Relaxed structures from a DFT study of Mn on C's site in C (Fd-3m)

They can include metastable forms, forms that only their symmetry keeps from distorting, and reference structures, such as a clean host or a free molecule. Many lattices were held, and may come from another functional.

A supercell with the defect (63 C and 1 Mn atoms, charge +1, net moment 2 μB), relaxed in r2SCAN:
64
Lattice="0 0 7.1222 0 -7.1222 0 7.1222 0 0" pbc="T T T"
Mn 0.443 -6.677 0.445
C 4.006 -6.677 0.445
C 2.251 -4.871 0.441
C 5.761 -4.871 0.45
C 0.445 -3.116 0.445
C 4.006 -3.116 0.445
C 2.251 -1.361 0.449
C 5.761 -1.361 0.441
C 3.123 -5.787 1.335
C 1.335 -3.999 1.335
C 4.879 -3.989 1.337
C 3.133 -2.243 1.337
C 6.677 -2.233 1.335
C 4.889 -0.445 1.335
C 6.548 -5.658 1.464
C 1.463 -0.573 1.463
C 4.002 -4.894 2.228
C 2.228 -3.12 2.228
C 5.784 -3.112 2.228
C 4.01 -1.338 2.228
C 2.251 -6.681 2.251
C 5.761 -6.673 2.251
C 0.44 -4.871 2.251
C 0.449 -1.361 2.251
C 1.335 -5.787 3.123
C 4.879 -5.785 3.133
C 3.115 -4.007 3.115
C 6.675 -3.989 3.133
C 1.337 -2.243 3.133
C 4.897 -2.225 3.115
C 3.133 -0.447 3.133
C 6.677 -0.445 3.123
C 0.445 -6.677 4.006
C 4.006 -6.677 4.006
C 2.228 -4.894 4.002
C 5.784 -4.894 4.01
C 0.445 -3.116 4.006
C 4.006 -3.116 4.006
C 2.228 -1.338 4.01
C 5.784 -1.338 4.002
C 3.133 -5.785 4.879
C 6.677 -5.787 4.889
C 1.337 -3.989 4.879
C 4.897 -4.007 4.897
C 3.115 -2.225 4.897
C 6.675 -2.243 4.879
C 1.335 -0.445 4.889
C 4.879 -0.447 4.879
C 2.251 -6.673 5.761
C 5.761 -6.682 5.761
C 0.449 -4.871 5.761
C 4.01 -4.894 5.784
C 2.228 -3.112 5.784
C 5.784 -3.12 5.784
C 0.44 -1.361 5.761
C 4.002 -1.338 5.784
C 1.463 -5.659 6.549
C 6.548 -0.574 6.549
C 4.889 -5.787 6.677
C 3.133 -3.989 6.675
C 6.677 -3.999 6.677
C 1.335 -2.233 6.677
C 4.879 -2.243 6.675
C 3.123 -0.445 6.677

A supercell with the defect (215 C and 1 Mn atoms, charge +1, net moment 2 μB), relaxed in r2SCAN:
216
Lattice="0 0 10.6834 0 -10.6834 0 10.6834 0 0" pbc="T T T"
Mn 0.45 -10.243 0.441
C 4.013 -10.238 0.445
C 7.561 -10.238 0.445
C 5.787 -8.455 0.445
C 2.256 -8.427 0.441
C 0.445 -6.67 0.445
C 4.018 -6.665 0.445
C 7.556 -6.666 0.446
C 2.228 -4.897 0.445
C 5.787 -4.897 0.446
C 9.346 -4.897 0.445
C 0.445 -3.123 0.445
C 4.018 -3.128 0.446
C 7.556 -3.128 0.445
C 9.317 -1.365 0.441
C 5.787 -1.338 0.445
C 9.318 -8.428 0.451
C 2.256 -1.366 0.451
C 3.128 -9.348 1.336
C 6.673 -9.346 1.337
C 1.335 -7.555 1.336
C 4.899 -7.564 1.336
C 8.433 -7.542 1.34
C 3.119 -5.784 1.336
C 6.672 -5.782 1.336
C 10.236 -5.783 1.337
C 1.337 -4.01 1.338
C 4.902 -4.011 1.336
C 8.454 -4.009 1.336
C 3.141 -2.251 1.34
C 6.674 -2.229 1.336
C 10.238 -2.238 1.336
C 4.901 -0.447 1.338
C 8.445 -0.445 1.336
C 10.11 -9.22 1.463
C 1.467 -0.577 1.469
C 5.787 -10.238 2.228
C 4.01 -8.456 2.228
C 7.557 -8.452 2.231
C 2.228 -6.673 2.228
C 5.786 -6.675 2.228
C 9.343 -6.667 2.231
C 0.445 -4.897 2.228
C 4.009 -4.898 2.228
C 7.565 -4.896 2.228
C 2.231 -3.127 2.231
C 5.788 -3.119 2.228
C 9.346 -3.12 2.228
C 4.017 -1.341 2.231
C 7.563 -1.337 2.228
C 2.256 -10.243 2.256
C 9.318 -10.233 2.255
C 0.44 -8.428 2.255
C 0.45 -1.365 2.256
C 1.335 -9.348 3.129
C 4.899 -9.347 3.12
C 8.433 -9.343 3.141
C 3.116 -7.567 3.117
C 6.672 -7.563 3.12
C 10.234 -7.542 3.141
C 1.336 -5.784 3.12
C 4.897 -5.787 3.117
C 8.454 -5.782 3.12
C 3.12 -4.011 3.12
C 6.677 -4.006 3.117
C 10.237 -4.009 3.12
C 1.34 -2.251 3.142
C 4.902 -2.23 3.12
C 8.457 -2.226 3.117
C 3.142 -0.45 3.142
C 6.674 -0.445 3.12
C 10.238 -0.445 3.129
C 0.445 -10.238 4.013
C 4.018 -10.238 4.018
C 7.556 -10.238 4.018
C 2.228 -8.456 4.01
C 5.786 -8.456 4.009
C 9.343 -8.452 4.017
C 0.445 -6.666 4.018
C 4.007 -6.677 4.007
C 7.565 -6.675 4.008
C 2.228 -4.898 4.009
C 5.787 -4.897 4.007
C 9.346 -4.896 4.009
C 0.445 -3.128 4.018
C 4.009 -3.118 4.008
C 7.567 -3.117 4.007
C 2.231 -1.341 4.018
C 5.788 -1.338 4.009
C 9.346 -1.337 4.01
C 3.119 -9.347 4.9
C 6.672 -9.347 4.902
C 10.236 -9.346 4.901
C 1.336 -7.564 4.9
C 4.897 -7.566 4.897
C 8.454 -7.563 4.901
C 3.117 -5.787 4.897
C 6.676 -5.786 4.898
C 10.237 -5.782 4.902
C 1.337 -4.011 4.902
C 4.898 -4.007 4.898
C 8.456 -4.006 4.897
C 3.12 -2.23 4.902
C 6.677 -2.227 4.897
C 10.237 -2.229 4.9
C 1.337 -0.447 4.901
C 4.902 -0.446 4.902
C 8.454 -0.445 4.9
C 2.228 -10.238 5.787
C 5.787 -10.238 5.787
C 9.346 -10.238 5.787
C 0.445 -8.455 5.787
C 4.009 -8.456 5.785
C 7.565 -8.456 5.788
C 2.228 -6.675 5.785
C 5.787 -6.676 5.787
C 9.346 -6.675 5.788
C 0.445 -4.897 5.787
C 4.007 -4.897 5.787
C 7.566 -4.897 5.787
C 2.228 -3.119 5.788
C 5.787 -3.117 5.787
C 9.346 -3.119 5.785
C 0.445 -1.338 5.787
C 4.009 -1.338 5.788
C 7.565 -1.338 5.785
C 1.337 -9.346 6.673
C 4.902 -9.347 6.672
C 8.454 -9.347 6.674
C 3.12 -7.563 6.672
C 6.677 -7.566 6.677
C 10.237 -7.564 6.674
C 1.337 -5.781 6.672
C 4.898 -5.786 6.676
C 8.456 -5.787 6.677
C 3.117 -4.006 6.677
C 6.676 -4.007 6.676
C 10.237 -4.011 6.672
C 1.336 -2.229 6.674
C 4.896 -2.227 6.677
C 8.454 -2.23 6.672
C 3.119 -0.445 6.674
C 6.672 -0.446 6.672
C 10.236 -0.447 6.673
C 0.445 -10.238 7.561
C 4.018 -10.238 7.556
C 7.556 -10.238 7.556
C 2.231 -8.452 7.556
C 5.788 -8.456 7.565
C 9.346 -8.456 7.563
C 0.445 -6.666 7.556
C 4.009 -6.675 7.565
C 7.567 -6.677 7.567
C 2.228 -4.895 7.565
C 5.787 -4.897 7.566
C 9.346 -4.898 7.565
C 0.445 -3.128 7.556
C 4.007 -3.117 7.567
C 7.565 -3.118 7.565
C 2.228 -1.337 7.563
C 5.785 -1.338 7.565
C 9.342 -1.341 7.556
C 3.141 -9.343 8.432
C 10.238 -9.348 8.445
C 1.34 -7.541 8.432
C 10.233 -2.251 8.432
C 8.432 -0.45 8.432
C 1.335 -0.445 8.445
C 6.674 -9.347 8.454
C 4.902 -7.563 8.454
C 8.457 -7.567 8.457
C 3.12 -5.781 8.454
C 6.677 -5.787 8.456
C 10.237 -5.784 8.454
C 1.336 -4.009 8.454
C 4.896 -4.006 8.456
C 8.454 -4.011 8.454
C 3.116 -2.226 8.457
C 6.672 -2.23 8.454
C 4.899 -0.445 8.454
C 2.256 -10.232 9.318
C 5.787 -10.238 9.346
C 9.317 -10.243 9.318
C 4.017 -8.452 9.342
C 7.563 -8.456 9.346
C 0.45 -8.427 9.318
C 2.231 -6.666 9.342
C 5.788 -6.675 9.346
C 9.346 -6.673 9.346
C 0.445 -4.897 9.346
C 4.009 -4.895 9.346
C 7.565 -4.898 9.346
C 2.228 -3.12 9.346
C 5.785 -3.119 9.346
C 9.342 -3.127 9.342
C 0.439 -1.366 9.318
C 4.01 -1.337 9.346
C 7.556 -1.341 9.342
C 1.467 -9.214 10.107
C 10.104 -0.577 10.107
C 4.901 -9.346 10.236
C 8.445 -9.348 10.239
C 6.674 -7.564 10.238
C 10.238 -7.555 10.239
C 3.142 -7.541 10.233
C 1.337 -5.783 10.236
C 4.902 -5.781 10.237
C 8.454 -5.784 10.238
C 3.119 -4.009 10.238
C 6.672 -4.011 10.237
C 10.236 -4.01 10.236
C 8.432 -2.251 10.233
C 1.335 -2.238 10.239
C 4.899 -2.229 10.238
C 3.128 -0.445 10.239
C 6.673 -0.447 10.236

A supercell with the defect (63 C and 1 Mn atoms, charge +1, net moment 2 μB), relaxed in HSE06 with r2SCAN's correction to the forces for the k-mesh:
64
Lattice="0 0 7.0868 0 -7.0868 0 7.0868 0 0" pbc="T T T"
Mn 0.443 -6.645 0.442
C 3.987 -6.645 0.442
C 2.242 -4.847 0.439
C 5.733 -4.847 0.446
C 0.444 -3.101 0.442
C 3.987 -3.101 0.442
C 2.242 -1.356 0.445
C 5.733 -1.356 0.439
C 3.107 -5.757 1.33
C 1.328 -3.979 1.329
C 4.854 -3.968 1.331
C 3.117 -2.231 1.331
C 6.643 -2.221 1.329
C 4.864 -0.442 1.329
C 6.514 -5.628 1.459
C 1.457 -0.571 1.458
C 2.242 -6.648 2.24
C 5.733 -6.641 2.24
C 3.984 -4.87 2.216
C 0.44 -4.847 2.24
C 2.218 -3.105 2.216
C 5.756 -3.098 2.216
C 0.447 -1.356 2.24
C 3.991 -1.332 2.216
C 1.328 -5.757 3.108
C 4.854 -5.756 3.118
C 3.099 -3.986 3.101
C 6.641 -3.968 3.118
C 1.33 -2.231 3.118
C 4.872 -2.213 3.101
C 3.117 -0.444 3.118
C 6.643 -0.442 3.108
C 0.444 -6.645 3.985
C 3.987 -6.644 3.986
C 2.218 -4.87 3.982
C 5.756 -4.87 3.989
C 0.443 -3.101 3.986
C 3.987 -3.101 3.985
C 2.218 -1.332 3.989
C 5.756 -1.332 3.982
C 3.117 -5.756 4.856
C 6.643 -5.757 4.866
C 1.33 -3.969 4.856
C 4.872 -3.986 4.873
C 3.099 -2.213 4.873
C 6.642 -2.231 4.856
C 1.328 -0.442 4.866
C 4.854 -0.444 4.856
C 2.242 -6.641 5.731
C 5.733 -6.648 5.731
C 0.447 -4.847 5.731
C 0.44 -1.356 5.731
C 3.991 -4.87 5.755
C 2.218 -3.098 5.755
C 5.756 -3.105 5.755
C 3.984 -1.332 5.755
C 1.457 -5.629 6.516
C 6.514 -0.571 6.515
C 4.864 -5.757 6.645
C 3.117 -3.969 6.643
C 6.643 -3.979 6.645
C 1.328 -2.221 6.645
C 4.854 -2.231 6.643
C 3.107 -0.442 6.645

A supercell with the defect (63 C and 1 Mn atoms, charge +1, net moment 2 μB), relaxed in PBEsol with r2SCAN's correction to the forces for the k-mesh:
64
Lattice="0 0 7.1099 0 -7.1099 0 7.1099 0 0" pbc="T T T"
Mn 0.446 -6.668 0.441
C 4 -6.666 0.444
C 2.248 -4.863 0.442
C 5.753 -4.864 0.445
C 0.445 -3.111 0.444
C 4 -3.111 0.443
C 2.248 -1.359 0.446
C 5.752 -1.36 0.442
C 3.117 -5.776 1.334
C 1.332 -3.991 1.334
C 4.871 -3.982 1.336
C 3.126 -2.238 1.337
C 6.665 -2.228 1.334
C 4.88 -0.444 1.334
C 6.538 -5.649 1.461
C 1.46 -0.571 1.464
C 2.248 -6.668 2.247
C 5.753 -6.665 2.246
C 0.444 -4.864 2.246
C 3.997 -4.886 2.223
C 2.225 -3.115 2.224
C 5.775 -3.108 2.223
C 0.447 -1.36 2.247
C 4.003 -1.336 2.224
C 1.332 -5.776 3.119
C 4.871 -5.774 3.128
C 3.11 -3.999 3.111
C 6.662 -3.982 3.128
C 1.335 -2.238 3.129
C 4.888 -2.221 3.111
C 3.127 -0.446 3.128
C 6.665 -0.444 3.119
C 0.445 -6.666 3.999
C 4 -6.666 3.999
C 2.225 -4.886 3.995
C 5.775 -4.886 4.002
C 0.445 -3.111 3.999
C 4 -3.111 3.999
C 2.225 -1.336 4.002
C 5.775 -1.337 3.995
C 3.126 -5.773 4.872
C 6.665 -5.776 4.882
C 1.335 -3.981 4.872
C 4.888 -3.999 4.889
C 3.109 -2.221 4.889
C 6.662 -2.238 4.872
C 1.332 -0.443 4.882
C 4.87 -0.446 4.872
C 2.248 -6.664 5.751
C 5.752 -6.668 5.75
C 0.447 -4.863 5.75
C 4.003 -4.886 5.773
C 2.225 -3.108 5.774
C 5.775 -3.115 5.773
C 0.443 -1.359 5.751
C 3.997 -1.336 5.774
C 1.46 -5.646 6.538
C 6.535 -0.572 6.538
C 4.88 -5.776 6.666
C 3.127 -3.981 6.664
C 6.665 -3.991 6.666
C 1.332 -2.228 6.667
C 4.87 -2.238 6.664
C 3.117 -0.443 6.667
